Relaxed structures: W2MoVSe8

One point defect at a time was put into W2MoVSe8: Se vacancy (site 4 of 4); W vacancy (site 1 of 2); W vacancy (site 2 of 2). The perfect cell has 24 atoms. Its lattice was held, and the atoms relaxed.

W2MoVSe8 (Pmm2), relaxed in r2SCAN+rVV10 (our DFT code):
{"group": "Pmm2", "cell": {"a": 3.306, "b": 12.937, "c": 5.738}, "sites": [["Mo", "1c", 0.5, 0, 0.3346], ["Se", "2g", 0, 0.1253, 0.1614], ["Se", "2g", 0, 0.3716, 0.8327], ["Se", "2h", 0.5, 0.1234, 0.6736], ["Se", "2h", 0.5, 0.3716, 0.333], ["V", "1a", 0, 0, 0.8321], ["W", "1b", 0, 0.5, 0.1661], ["W", "1d", 0.5, 0.5, 0.6661]]}

W2MoVSe8 (Pmm2), relaxed in rVV10 (our DFT code):
{"group": "Pmm2", "cell": {"a": 3.357, "b": 12.986, "c": 5.825}, "sites": [["Mo", "1c", 0.5, 0, 0.3338], ["Se", "2g", 0, 0.1273, 0.1614], ["Se", "2g", 0, 0.3697, 0.8327], ["Se", "2h", 0.5, 0.125, 0.6734], ["Se", "2h", 0.5, 0.3696, 0.333], ["V", "1a", 0, 0, 0.8331], ["W", "1b", 0, 0.5, 0.1661], ["W", "1d", 0.5, 0.5, 0.6661]]}

W2MoVSe8 (Pmm2), relaxed in rev-vdW-DF2 (CP2K):
{"group": "Pmm2", "cell": {"a": 3.323, "b": 13.03, "c": 5.764}, "sites": [["Mo", "1c", 0.5, 0, 0.3334], ["Se", "2g", 0, 0.127, 0.1609], ["Se", "2g", 0, 0.3708, 0.8327], ["Se", "2h", 0.5, 0.1244, 0.6737], ["Se", "2h", 0.5, 0.3707, 0.3331], ["V", "1a", 0, 0, 0.8335], ["W", "1b", 0, 0.5, 0.1662], ["W", "1d", 0.5, 0.5, 0.6662]]}

A neutral Se vacancy (site 4 of 4) in W2MoVSe8 (Pmm2), 24-atom cell, spin-polarized, relaxed in r2SCAN+rVV10 (our DFT code):
23
Lattice="-6.6125 0 0 3.3063 0 5.7382 0 12.9373 0" pbc="T T T"
V -3.194 12.889 0.92
V -0.112 12.889 0.92
Se -3.308 4.808 0.96
Se 0.001 4.808 0.96
Se -3.308 8.13 0.958
Se 0.002 8.13 0.958
Se -1.653 1.605 1.905
W -4.959 6.47 1.915
W -1.653 6.47 1.914
Se -1.653 11.257 1.874
Se -4.959 11.525 1.868
Se -1.653 4.808 3.826
Se 1.653 4.807 3.825
Se -1.653 8.128 3.827
Se 1.653 8.13 3.824
Mo -1.653 12.918 3.832
Mo 1.653 0.026 3.893
Se -3.281 1.636 4.833
Se -0.025 1.636 4.833
W -3.307 6.469 4.784
W 0 6.469 4.784
Se -3.329 11.279 4.786
Se 0.023 11.279 4.786

A neutral Se vacancy (site 4 of 4) in W2MoVSe8 (Pmm2), 24-atom cell, spin-polarized, relaxed in rVV10 (our DFT code):
23
Lattice="-6.7133 0 0 3.3567 0 5.8253 0 12.9858 0" pbc="T T T"
V -3.231 12.941 0.923
V -0.126 12.941 0.923
Se -3.358 4.798 0.976
Se 0.001 4.798 0.976
Se -3.36 8.185 0.976
Se 0.003 8.185 0.976
Se -1.678 1.633 1.93
W -5.035 6.492 1.946
W -1.678 6.493 1.945
Se -1.678 11.28 1.897
Se -5.035 11.587 1.883
Se -1.678 4.8 3.886
Se 1.678 4.797 3.885
Se -1.678 8.182 3.887
Se 1.678 8.185 3.883
Mo -1.678 12.964 3.89
Mo 1.678 0.023 3.955
Se -3.334 1.663 4.91
Se -0.022 1.663 4.91
W -3.358 6.492 4.859
W 0.001 6.492 4.859
Se -3.383 11.298 4.863
Se 0.026 11.298 4.863

A neutral W vacancy (site 1 of 2) in W2MoVSe8 (Pmm2), 24-atom cell, relaxed in r2SCAN+rVV10 (our DFT code):
{"group": "Amm2", "cell": {"a": 12.937, "b": 6.613, "c": 11.476}, "sites": [["Mo", "4d", 0, 0.2498, 0.333], ["Se", "4c", 0.1252, 0, 0.4198], ["Se", "4c", 0.1253, 0, 0.9198], ["Se", "4c", 0.3717, 0, 0.5841], ["Se", "4c", 0.3762, 0, 0.0831], ["Se", "8f", 0.1235, 0.2498, 0.1636], ["Se", "8f", 0.3715, 0.2488, 0.8327], ["V", "2a", 0, 0, 0.0845], ["V", "2a", 0, 0, 0.5842], ["W", "2b", 0.5, 0, 0.9092], ["W", "4e", 0.5, 0.2389, 0.6703]]}

A neutral W vacancy (site 1 of 2) in W2MoVSe8 (Pmm2), 24-atom cell, relaxed in rVV10 (our DFT code):
{"group": "Amm2", "cell": {"a": 12.986, "b": 6.713, "c": 11.651}, "sites": [["Mo", "4d", 0, 0.2499, 0.3334], ["Se", "4c", 0.1271, 0, 0.4198], ["Se", "4c", 0.1273, 0, 0.9198], ["Se", "4c", 0.3703, 0, 0.5833], ["Se", "4c", 0.3736, 0, 0.0831], ["Se", "8f", 0.1251, 0.2498, 0.1637], ["Se", "8f", 0.37, 0.2499, 0.833], ["V", "2a", 0, 0, 0.084], ["V", "2a", 0, 0, 0.5838], ["W", "2b", 0.5, 0, 0.9104], ["W", "4e", 0.5, 0.2408, 0.6697]]}

A neutral W vacancy (site 2 of 2) in W2MoVSe8 (Pmm2), 24-atom cell, relaxed in r2SCAN+rVV10 (our DFT code):
{"group": "Amm2", "cell": {"a": 12.937, "b": 6.613, "c": 11.476}, "sites": [["Mo", "2a", 0, 0, 0.0818], ["Mo", "2a", 0, 0, 0.5829], ["Se", "4c", 0.1229, 0, 0.413], ["Se", "4c", 0.124, 0, 0.9131], ["Se", "4c", 0.3713, 0, 0.5849], ["Se", "4c", 0.3761, 0, 0.0836], ["Se", "8f", 0.1253, 0.2495, 0.169], ["Se", "8f", 0.3718, 0.2491, 0.8335], ["V", "4d", 0, 0.2484, 0.8339], ["W", "2b", 0.5, 0, 0.9097], ["W", "4e", 0.5, 0.2387, 0.6708]]}

A neutral W vacancy (site 2 of 2) in W2MoVSe8 (Pmm2), 24-atom cell, relaxed in rVV10 (our DFT code):
{"group": "Amm2", "cell": {"a": 12.986, "b": 6.713, "c": 11.651}, "sites": [["Mo", "2a", 0, 0, 0.0826], ["Mo", "2a", 0, 0, 0.583], ["Se", "4c", 0.1246, 0, 0.4131], ["Se", "4c", 0.1253, 0, 0.9133], ["Se", "4c", 0.3699, 0, 0.5841], ["Se", "4c", 0.3736, 0, 0.0836], ["Se", "8f", 0.1274, 0.2497, 0.169], ["Se", "8f", 0.3703, 0.2496, 0.3339], ["V", "4d", 0, 0.2494, 0.8333], ["W", "2b", 0.5, 0, 0.9109], ["W", "4e", 0.5, 0.2406, 0.6702]]}

A neutral W vacancy (site 2 of 2) in W2MoVSe8 (Pmm2), 24-atom cell, relaxed in rev-vdW-DF2 (CP2K):
{"group": "Amm2", "cell": {"a": 13.03, "b": 6.646, "c": 11.528}, "sites": [["Mo", "2a", 0, 0, 0.082], ["Mo", "2a", 0, 0, 0.5835], ["Se", "4c", 0.1237, 0, 0.4128], ["Se", "4c", 0.1253, 0, 0.9129], ["Se", "4c", 0.3715, 0, 0.5836], ["Se", "4c", 0.3739, 0, 0.0837], ["Se", "8f", 0.1271, 0.2495, 0.1691], ["Se", "8f", 0.3719, 0.2488, 0.3343], ["V", "4d", 0, 0.2479, 0.8332], ["W", "2b", 0.5, 0, 0.9124], ["W", "4e", 0.5, 0.2427, 0.6696]]}
